Relaxed structures: La2PdZnO6

One point defect at a time was put into La2PdZnO6: La vacancy; Pd-on-La antisite. The perfect cell has 30 atoms. Its lattice was held, and the atoms relaxed.

A neutral La vacancy in La2PdZnO6 (R-3), 30-atom cell, spin-polarized, relaxed in HSE06 (VASP):
29
Lattice="2.8319 -4.905 0 2.8319 4.905 0 0 0 13.2905" pbc="T T T"
Zn 0 0 0.111
La 2.832 1.635 0.941
O 3.299 -3.101 0.965
O 1.329 -1.307 0.965
O 3.867 -0.497 0.965
Pd 2.832 -1.635 2.15
O 1.632 -2.713 3.286
O 4.365 -2.136 3.286
O 2.499 -0.057 3.286
Zn 2.832 1.635 4.554
La 2.832 -1.635 5.666
O 3.96 0.418 5.674
O 1.214 1.266 5.674
O 3.322 3.221 5.674
Pd 0 0 6.627
O 2.398 -3.325 7.755
O 4.512 -1.166 7.755
O 1.585 -0.414 7.755
La 2.832 1.635 7.766
Zn 2.832 -1.635 8.874
La 0 0 9.952
O 3.281 0.042 9.978
O 1.228 2.042 9.978
O 3.986 2.82 9.978
Pd 2.832 1.635 11.071
La 2.832 -1.635 12.139
O 1.666 0.476 12.183
O 4.419 1.205 12.183
O 2.411 3.224 12.183

A neutral La vacancy in La2PdZnO6 (R-3), 30-atom cell, spin-polarized, relaxed in PBEsol (VASP):
29
Lattice="2.8303 -4.9022 0 2.8303 4.9022 0 0 0 13.1533" pbc="T T T"
Zn 0 0 0.189
O 3.312 -3.104 0.939
O 1.317 -1.316 0.939
O 3.862 -0.482 0.939
La 2.83 1.634 1.204
Pd 2.83 -1.634 2.188
O 1.614 -2.727 3.255
O 4.385 -2.14 3.255
O 2.491 -0.034 3.255
Zn 2.83 1.634 4.379
La 2.83 -1.634 5.34
O 3.953 0.454 5.621
O 1.247 1.252 5.621
O 3.291 3.196 5.621
Pd 0 0 6.538
O 2.398 -3.335 7.697
O 4.519 -1.157 7.697
O 1.573 -0.41 7.697
La 2.83 1.634 7.674
Zn 2.83 -1.634 8.733
La 0 0 9.895
O 3.262 0.035 9.861
O 1.23 2.06 9.861
O 3.999 2.807 9.861
Pd 2.83 1.634 10.979
O 1.626 0.464 12.04
O 4.446 1.176 12.04
O 2.419 3.263 12.04
La 2.83 -1.634 12.059

A neutral La vacancy in La2PdZnO6 (R-3), 30-atom cell, spin-polarized, relaxed in r2SCAN (VASP):
29
Lattice="2.839 -4.9174 0 2.839 4.9174 0 0 0 13.3066" pbc="T T T"
Zn 0 0 0.143
O 3.303 -3.123 0.974
O 1.322 -1.299 0.974
O 3.892 -0.495 0.974
La 2.839 1.639 1.076
Pd 2.839 -1.639 2.2
O 1.609 -2.695 3.323
O 4.368 -2.176 3.323
O 2.54 -0.046 3.323
Zn 2.839 1.639 4.46
La 2.839 -1.639 5.549
O 3.969 0.46 5.661
O 1.252 1.25 5.661
O 3.296 3.208 5.661
Pd 0 0 6.595
O 2.421 -3.322 7.749
O 4.505 -1.16 7.749
O 1.591 -0.435 7.749
La 2.839 1.639 7.785
Zn 2.839 -1.639 8.862
La 0 0 10.007
O 3.273 0.029 9.972
O 1.227 2.068 9.972
O 4.016 2.82 9.972
Pd 2.839 1.639 11.097
La 2.839 -1.639 12.183
O 1.639 0.472 12.202
O 4.45 1.184 12.202
O 2.428 3.262 12.202

A neutral Pd-on-La antisite in La2PdZnO6 (R-3), 30-atom cell, spin-polarized, relaxed in HSE06 (VASP):
30
Lattice="2.8319 -4.905 0 2.8319 4.905 0 0 0 13.2905" pbc="T T T"
Zn 5.63 0.028 0.28
O 3.341 -3.064 0.98
O 1.283 -1.356 0.958
O 3.782 -0.436 0.984
La 2.801 1.657 1.056
Pd 2.781 -1.619 2.189
O 1.765 -2.967 3.338
O 4.519 -1.758 3.304
O 2.003 -0.134 3.308
Pd 5.616 -0.076 3.985
Zn 2.774 1.614 4.275
O 1.002 1.042 5.268
La 2.71 -1.716 5.375
O 4.127 0.241 5.384
O 3.182 3.1 5.766
Pd 0.021 -0.015 6.683
O 2.47 -3.156 7.512
O 1.699 -0.306 7.668
La 2.892 1.736 7.932
O 4.668 -1.02 8.004
Zn 2.856 -1.586 8.853
O 1.224 2.039 9.949
O 3.993 2.792 9.927
O 3.258 0.055 10.03
La 5.658 0.001 10.179
Pd 2.819 1.657 11.099
O 2.411 3.304 12.147
La 2.82 -1.606 12.231
O 1.64 0.517 12.2
O 4.414 1.224 12.191

A neutral Pd-on-La antisite in La2PdZnO6 (R-3), 30-atom cell, spin-polarized, relaxed in PBEsol (VASP):
30
Lattice="2.8303 -4.9022 0 2.8303 4.9022 0 0 0 13.1533" pbc="T T T"
Zn 5.629 0.029 0.284
O 1.275 -1.349 0.927
O 3.343 -3.068 0.953
O 3.789 -0.428 0.954
La 2.803 1.659 1.062
Pd 2.783 -1.616 2.171
O 1.747 -2.96 3.3
O 4.544 -1.767 3.257
O 2.013 -0.112 3.273
Pd 2.792 4.831 3.916
Zn 2.777 1.624 4.255
O 1.009 1.068 5.209
La 2.699 -1.705 5.333
O 4.102 0.256 5.324
O 3.175 3.057 5.723
Pd 0.017 -0.02 6.611
O 2.465 -3.144 7.448
O 1.719 -0.333 7.586
La 2.89 1.721 7.847
O 4.65 -1.043 7.935
Zn 2.853 -1.591 8.756
O 1.208 2.047 9.844
O 4.004 2.801 9.825
O 3.253 0.041 9.923
La 5.654 0.002 10.07
Pd 2.815 1.658 10.992
O 2.409 3.322 12.034
La 2.817 -1.604 12.088
O 1.618 0.507 12.087
O 4.427 1.212 12.077

A neutral Pd-on-La antisite in La2PdZnO6 (R-3), 30-atom cell, spin-polarized, relaxed in r2SCAN (VASP):
30
Lattice="2.839 -4.9174 0 2.839 4.9174 0 0 0 13.3066" pbc="T T T"
Zn 5.65 0.03 0.249
O 3.344 -3.087 0.978
O 1.277 -1.339 0.954
O 3.82 -0.431 0.974
La 2.812 1.665 1.091
Pd 2.796 -1.617 2.196
O 1.754 -2.96 3.349
O 4.555 -1.776 3.306
O 2.035 -0.097 3.308
Pd 2.808 4.856 3.97
Zn 2.794 1.625 4.306
O 1.035 1.063 5.29
La 2.726 -1.712 5.405
O 4.118 0.268 5.389
O 3.19 3.081 5.767
Pd 0.014 -0.022 6.689
O 2.475 -3.166 7.551
O 1.703 -0.345 7.693
La 2.885 1.722 7.926
O 4.632 -1.048 7.993
Zn 2.854 -1.6 8.868
O 4.01 2.798 9.925
O 3.251 0.034 10.035
O 1.212 2.059 9.957
La 5.668 0.002 10.17
Pd 2.823 1.661 11.115
La 2.827 -1.609 12.24
O 1.62 0.513 12.222
O 4.439 1.213 12.207
O 2.424 3.331 12.165
